Monoclinic PdMn3O7 from first principles

The starting structure is that of PbTi3O7 (P21/m), with Ti replaced by Mn, and Pb replaced by Pd.

VASP relaxed the atoms and the lattice in PBE+U, with PBE PAW potentials (O, Mn_pv, Pd), a 520 eV cutoff, Gaussian smearing of 0.05 eV, U = 3.9 eV on Mn d and 4×6×2 k-points along the computed cell's own vectors. r2SCAN was run once at that geometry, with no U, from the same starting spins. The spins are collinear and spin–orbit coupling is left out, so no moment has an orbital part. An atom's moment is the part within a sphere round it, so the atoms' moments needn't add up to the cell's. In a test, such moments on V to Ni lay typically 0.2 to 0.4 μB from measured ordered moments. In a test, a search of spin orders like the one below ended with antiparallel spins for three in four known antiferromagnets, and with parallel ones for seven in eight ferromagnets.

Computing times, on virtual CPUs of a shared server
Method | k-points | Work | Runs | Total CPU time
PBE+U (VASP) | 4×6×2 | 1 cell of 22 atoms, relaxed | 6 | 5.3 h
r2SCAN (VASP) | 4×6×2 | 1 cell of 22 atoms, fixed geometry | 1 | 96 min
A total includes any relaxation, mostly from another method's geometry, and further runs for band edges, spin states, other properties or references, whose cells and meshes can differ.

In a metal, r2SCAN tends to overstate moments. The PBE+U formation energy is against the pure elements, each relaxed by the same method but with no U on Mn. It includes the fitted corrections of Wang et al. (2021) that the Materials Project uses: −0.687 eV for each O and −1.668 eV for each Mn. In a test on known compounds, such values lay typically 0.05 eV per atom from measured enthalpies, and over 0.18 in one case of ten. It doesn't show whether the crystal is stable against other compounds.

The crystal is monoclinic, P21/m (No. 11), with a = 6.250 Å, b = 3.698 Å, c = 10.605 Å, β = 95.1°. These and the sites are of the conventional cell, and the computed one has 22 atoms.

Element | Site | Position | Spin moment in PBE+U (μB) | Spin moment in r2SCAN (μB)
O | 2e | 0.4824, 3/4, 0.0744 | −0.10 | 0.01
O | 2e | 0.2206, 1/4, 0.6081 | −0.13 | −0.01
O | 2e | 0.6481, 1/4, 0.5180 | −0.14 | −0.05
O | 2e | 0.1513, 1/4, 0.0792 | −0.32 | −0.01
O | 2e | 0.0714, 1/4, 0.3436 | −0.16 | 0.02
O | 2e | 0.4708, 1/4, 0.2884 | −0.08 | 0.02
O | 2e | 0.7864, 1/4, 0.1602 | −0.22 | −0.11
Mn | 2e | 0.4640, 1/4, 0.1076 | 3.35 | 3.07
Mn | 2e | 0.3199, 1/4, 0.4391 | 3.28 | 2.99
Mn | 2e | 0.7717, 1/4, 0.3448 | 3.40 | 3.10
Pd | 2e | 0.0275, 1/4, 0.8766 | −0.66 | 0.15

Property | Method and value
Net spin moment of the 22-atom cell | PBE+U gives 16.56 μB, r2SCAN gives 18.89 μB
Formation energy | PBE+U gives −1.461 eV/atom
Volume | PBE+U gives 11.10 Å³ per atom

In PBE+U the state given has antiparallel spins that don't cancel, and no gap or one of under 0.1 eV. Its spins started with sizes of 5 μB on Mn. The crystal was first relaxed from a start with parallel spins, and two other patterns of signs were then tried at that geometry. The first state is the one given. The nearest other had antiparallel spins that cancel, and lay 49 meV per atom of Mn above it. An order that wasn't tried may lie lower. The relaxation kept the symmetry of the atoms and their starting spins. Any distortions of under 0.02 Å were then averaged out. r2SCAN reached another spin state than PBE+U did.